Relaxed structures: Mg3ZnSe4

In Mg3ZnSe4, a fraction x of the Se atoms was replaced by S. Every composition used one cell of 8 atoms with 4 of these sites, and the atoms and the lattice relaxed.

Mg3ZnSe4 (Cm), relaxed in r2SCAN (VASP):
{"group": "Cm", "cell": {"a": 15.32, "b": 4.156, "c": 7.208, "beta": 118.01}, "sites": [["Mg", "2a", 0.0005, 0.5, 0.8317], ["Mg", "2a", 0.2478, 0.5, 0.4133], ["Mg", "2a", 0.2533, 0, 0.9209], ["Se", "2a", 0.1852, 0, 0.5209], ["Se", "2a", 0.1892, 0.5, 0.0203], ["Se", "2a", 0.4384, 0.5, 0.5965], ["Se", "2a", 0.4443, 0, 0.1193], ["Zn", "2a", 0.0021, 0, 0.3377]]}

Mg3ZnSe3S (Cm), relaxed in r2SCAN (VASP):
{"group": "Cm", "cell": {"a": 15.092, "b": 4.112, "c": 7.116, "beta": 117.86}, "sites": [["Mg", "2a", 0.2528, 0, 0.9222], ["Mg", "2a", 0.2541, 0.5, 0.4175], ["Mg", "2a", 0.4948, 0, 0.8167], ["S", "2a", 0.4393, 0.5, 0.5968], ["Se", "2a", 0.1858, 0.5, 0.0182], ["Se", "2a", 0.1875, 0, 0.5223], ["Se", "2a", 0.4447, 0, 0.1216], ["Zn", "2a", 0.0016, 0, 0.3453]]}

Mg3ZnSe3S (Cm), relaxed in PBE (VASP):
{"group": "Cm", "cell": {"a": 15.228, "b": 4.152, "c": 7.183, "beta": 117.89}, "sites": [["Mg", "2a", 0.2527, 0, 0.9223], ["Mg", "2a", 0.2544, 0.5, 0.4181], ["Mg", "2a", 0.4947, 0, 0.816], ["S", "2a", 0.4393, 0.5, 0.5974], ["Se", "2a", 0.1858, 0.5, 0.0186], ["Se", "2a", 0.1878, 0, 0.5226], ["Se", "2a", 0.4447, 0, 0.1207], ["Zn", "2a", 0.0012, 0, 0.345]]}

Mg3ZnSe2S2 (Cm), relaxed in r2SCAN (VASP):
{"group": "Cm", "cell": {"a": 14.956, "b": 4.046, "c": 7.038, "beta": 117.92}, "sites": [["Mg", "2a", 0.246, 0.5, 0.4202], ["Mg", "2a", 0.2524, 0, 0.9101], ["Mg", "2a", 0.494, 0, 0.8367], ["S", "2a", 0.0584, 0.5, 0.2316], ["S", "2a", 0.3086, 0, 0.6391], ["Se", "2a", 0.0596, 0, 0.7194], ["Se", "2a", 0.3172, 0.5, 0.1523], ["Zn", "2a", 0.0031, 0, 0.3301]]}

Mg3ZnSe2S2 (Cm), relaxed in PBE (VASP):
{"group": "Cm", "cell": {"a": 15.081, "b": 4.084, "c": 7.103, "beta": 117.96}, "sites": [["Mg", "2a", 0.0059, 0.5, 0.163], ["Mg", "2a", 0.2477, 0.5, 0.0902], ["Mg", "2a", 0.2537, 0, 0.5783], ["S", "2a", 0.1913, 0.5, 0.3603], ["S", "2a", 0.4412, 0, 0.7688], ["Se", "2a", 0.1832, 0, 0.8479], ["Se", "2a", 0.4407, 0.5, 0.281], ["Zn", "2a", 0.4969, 0.5, 0.6712]]}

Mg3ZnSe2S2 (Cm), relaxed in PBEsol (GPAW):
{"group": "Cm", "cell": {"a": 14.923, "b": 4.033, "c": 7.034, "beta": 117.91}, "sites": [["Mg", "2a", 0.0058, 0.5, 0.163], ["Mg", "2a", 0.2474, 0.5, 0.0893], ["Mg", "2a", 0.2544, 0, 0.5794], ["S", "2a", 0.1913, 0.5, 0.3607], ["S", "2a", 0.4424, 0, 0.7681], ["Se", "2a", 0.1819, 0, 0.8455], ["Se", "2a", 0.4407, 0.5, 0.2835], ["Zn", "2a", 0.4967, 0.5, 0.671]]}

Mg3ZnSeS3 (Cm), relaxed in r2SCAN (VASP):
{"group": "Cm", "cell": {"a": 14.684, "b": 4.022, "c": 6.954, "beta": 118.04}, "sites": [["Mg", "2a", 0.0003, 0.5, 0.8227], ["Mg", "2a", 0.2465, 0, 0.9151], ["Mg", "2a", 0.2477, 0.5, 0.4116], ["S", "2a", 0.1878, 0.5, 0.0196], ["S", "2a", 0.1886, 0, 0.5232], ["S", "2a", 0.4388, 0.5, 0.5972], ["Se", "2a", 0.4442, 0, 0.1207], ["Zn", "2a", 0.0067, 0, 0.3505]]}

Mg3ZnSeS3 (Cm), relaxed in PBE (VASP):
{"group": "Cm", "cell": {"a": 14.799, "b": 4.057, "c": 7.013, "beta": 118.05}, "sites": [["Mg", "2a", 0.0005, 0.5, 0.8223], ["Mg", "2a", 0.246, 0, 0.9149], ["Mg", "2a", 0.2477, 0.5, 0.412], ["S", "2a", 0.1879, 0.5, 0.0202], ["S", "2a", 0.189, 0, 0.5237], ["S", "2a", 0.4389, 0.5, 0.5977], ["Se", "2a", 0.444, 0, 0.1197], ["Zn", "2a", 0.0066, 0, 0.3502]]}

Mg3ZnS4 (Cm), relaxed in r2SCAN (VASP):
{"group": "Cm", "cell": {"a": 14.545, "b": 3.962, "c": 6.871, "beta": 118.14}, "sites": [["Mg", "2a", 0.0002, 0.5, 0.8311], ["Mg", "2a", 0.2475, 0.5, 0.4131], ["Mg", "2a", 0.2529, 0, 0.9207], ["S", "2a", 0.1856, 0, 0.5215], ["S", "2a", 0.1895, 0.5, 0.0208], ["S", "2a", 0.4387, 0.5, 0.5967], ["S", "2a", 0.4446, 0, 0.1194], ["Zn", "2a", 0.0017, 0, 0.3372]]}
